Relaxed structures: AgCN

In AgCN, every Ag atom was replaced by Cu or Au. Each began in the structure of AgCN, and the atoms and the lattice relaxed within its symmetry.

AgCN (R3m), relaxed in r2SCAN+D3(BJ) (VASP):
{"group": "R3m", "cell": {"a": 5.785, "c": 5.238}, "sites": [["Ag", "3a", 0, 0, 0.9996], ["C", "3a", 0, 0, 0.6151], ["N", "3a", 0, 0, 0.3926]]}

AgCN (R3m), relaxed in rev-vdW-DF2 (VASP):
{"group": "R3m", "cell": {"a": 6.02, "c": 5.231}, "sites": [["Ag", "3a", 0, 0, 0.0002], ["C", "3a", 0, 0, 0.6154], ["N", "3a", 0, 0, 0.3918]]}

AgCN (R3m), relaxed in rVV10 (Quantum ESPRESSO):
{"group": "R3m", "cell": {"a": 5.903, "c": 5.298}, "sites": [["Ag", "3a", 0, 0, 0.9998], ["C", "3a", 0, 0, 0.6145], ["N", "3a", 0, 0, 0.3932]]}

AgCN (R3m), relaxed in r2SCAN+rVV10 (VASP):
{"group": "R3m", "cell": {"a": 5.752, "c": 5.242}, "sites": [["Ag", "3a", 0, 0, 0.9997], ["C", "3a", 0, 0, 0.6151], ["N", "3a", 0, 0, 0.3926]]}

AgCN (R3m), relaxed in vdW-DF-C09 (SIESTA):
{"group": "R3m", "cell": {"a": 5.512, "c": 5.293}, "sites": [["Ag", "3a", 0, 0, 0.9999], ["C", "3a", 0, 0, 0.6167], ["N", "3a", 0, 0, 0.3908]]}

CuCN (R3m), unstable to distortion according to a learned potential, relaxed in r2SCAN+D3(BJ) (VASP):
{"group": "R3m", "cell": {"a": 5.668, "c": 4.799}, "sites": [["C", "3a", 0, 0, 0.6245], ["Cu", "3a", 0, 0, 0.0019], ["N", "3a", 0, 0, 0.381]]}

CuCN (R3m), unstable to distortion according to a learned potential, relaxed in rev-vdW-DF2 (VASP):
{"group": "R3m", "cell": {"a": 5.942, "c": 4.816}, "sites": [["C", "3a", 0, 0, 0.6243], ["Cu", "3a", 0, 0, 0.0025], ["N", "3a", 0, 0, 0.3807]]}

CuCN (R3m), unstable to distortion according to a learned potential, relaxed in r2SCAN+rVV10 (VASP):
{"group": "R3m", "cell": {"a": 5.664, "c": 4.803}, "sites": [["C", "3a", 0, 0, 0.6245], ["Cu", "3a", 0, 0, 0.002], ["N", "3a", 0, 0, 0.3809]]}

AuCN (R3m), unstable to distortion according to a learned potential, relaxed in r2SCAN+D3(BJ) (VASP) (doubtful: two programs disagree under rev-vdW-DF2):
{"group": "R3m", "cell": {"a": 6.085, "c": 5.062}, "sites": [["Au", "3a", 0, 0, 0.998], ["C", "3a", 0, 0, 0.6196], ["N", "3a", 0, 0, 0.3898]]}

AuCN (R3m), unstable to distortion according to a learned potential, relaxed in rev-vdW-DF2 (VASP) (doubtful: two programs disagree under rev-vdW-DF2):
{"group": "R3m", "cell": {"a": 6.232, "c": 5.081}, "sites": [["Au", "3a", 0, 0, 0.9986], ["C", "3a", 0, 0, 0.6194], ["N", "3a", 0, 0, 0.3894]]}

AuCN (R3m), unstable to distortion according to a learned potential, relaxed in rVV10 (Quantum ESPRESSO):
{"group": "R3m", "cell": {"a": 6.137, "c": 5.133}, "sites": [["Au", "3a", 0, 0, 0.9981], ["C", "3a", 0, 0, 0.6187], ["N", "3a", 0, 0, 0.3906]]}

AuCN (R3m), unstable to distortion according to a learned potential, relaxed in r2SCAN+rVV10 (VASP):
{"group": "R3m", "cell": {"a": 6.043, "c": 5.066}, "sites": [["Au", "3a", 0, 0, 0.998], ["C", "3a", 0, 0, 0.6196], ["N", "3a", 0, 0, 0.3898]]}

AuCN (R3m), unstable to distortion according to a learned potential, relaxed in vdW-DF-C09 (SIESTA):
{"group": "R3m", "cell": {"a": 5.795, "c": 5.11}, "sites": [["Au", "3a", 0, 0, 0.9987], ["C", "3a", 0, 0, 0.621], ["N", "3a", 0, 0, 0.3877]]}

CuCN (R3m), held on the lattice of AgCN, relaxed in r2SCAN+D3(BJ) (VASP):
{"group": "R3m", "cell": {"a": 5.786, "c": 5.238}, "sites": [["C", "3a", 0, 0, 0.6184], ["Cu", "3a", 0, 0, 0.9966], ["N", "3a", 0, 0, 0.3924]]}

CuCN (R3m), held on the lattice of AgCN, relaxed in rev-vdW-DF2 (VASP):
{"group": "R3m", "cell": {"a": 6.02, "c": 5.231}, "sites": [["C", "3a", 0, 0, 0.6178], ["Cu", "3a", 0, 0, 0.9987], ["N", "3a", 0, 0, 0.3908]]}

CuCN (R3m), held on the lattice of AgCN, relaxed in r2SCAN+rVV10 (VASP):
{"group": "R3m", "cell": {"a": 5.752, "c": 5.242}, "sites": [["C", "3a", 0, 0, 0.6183], ["Cu", "3a", 0, 0, 0.9966], ["N", "3a", 0, 0, 0.3924]]}
